Relaxed structures: Au2WS4

A uniaxial stress strained Au2WS4 along [110]. Positive strain is tensile. Indices refer to the conventional cell of the ordered crystal (P-42m). The atoms and the rest of the lattice relaxed, so that the only stress is the imposed one.

Au2WS4 (P-42m), -3% uniaxial strain along [110], relaxed in PBE+D3(BJ) (VASP):
{"group": "Cmm2", "cell": {"a": 7.836, "b": 8.233, "c": 5.167}, "sites": [["Au", "4c", 0.25, 0.25, 0.0053], ["S", "4d", 0.2276, 0, 0.2724], ["S", "4e", 0, 0.2134, 0.7221], ["W", "2a", 0, 0, 0.0004]]}

Au2WS4 (P-42m), -1.5% uniaxial strain along [110], relaxed in PBE+D3(BJ) (VASP):
{"group": "Cmm2", "cell": {"a": 7.957, "b": 8.156, "c": 5.159}, "sites": [["Au", "4c", 0.25, 0.25, 0.0025], ["S", "4d", 0.2238, 0, 0.2735], ["S", "4e", 0, 0.2167, 0.7239], ["W", "2a", 0, 0, 0.0004]]}

Au2WS4 (P-42m), +1.5% uniaxial strain along [110], relaxed in PBE+D3(BJ) (VASP):
{"group": "Cmm2", "cell": {"a": 8.002, "b": 8.2, "c": 5.143}, "sites": [["Au", "4c", 0.25, 0.25, 0.0023], ["S", "4d", 0.2233, 0, 0.2728], ["S", "4e", 0, 0.2162, 0.7246], ["W", "2a", 0, 0, 0.0005]]}

Au2WS4 (P-42m), +3% uniaxial strain along [110], relaxed in PBE+D3(BJ) (VASP):
{"group": "Cmm2", "cell": {"a": 7.927, "b": 8.321, "c": 5.135}, "sites": [["Au", "4c", 0.25, 0.25, 0.0045], ["S", "4d", 0.2265, 0, 0.2713], ["S", "4e", 0, 0.2125, 0.7237], ["W", "2a", 0, 0, 0.001]]}

Au2WS4 (P-42m), +3% uniaxial strain along [110], other dimensions held, relaxed in PBE+D3(BJ) (VASP):
{"group": "Cmm2", "cell": {"a": 8.079, "b": 8.321, "c": 5.151}, "sites": [["Au", "4c", 0.25, 0.25, 0.0024], ["S", "4d", 0.2225, 0, 0.2695], ["S", "4e", 0, 0.2142, 0.7277], ["W", "2a", 0, 0, 0.0008]]}
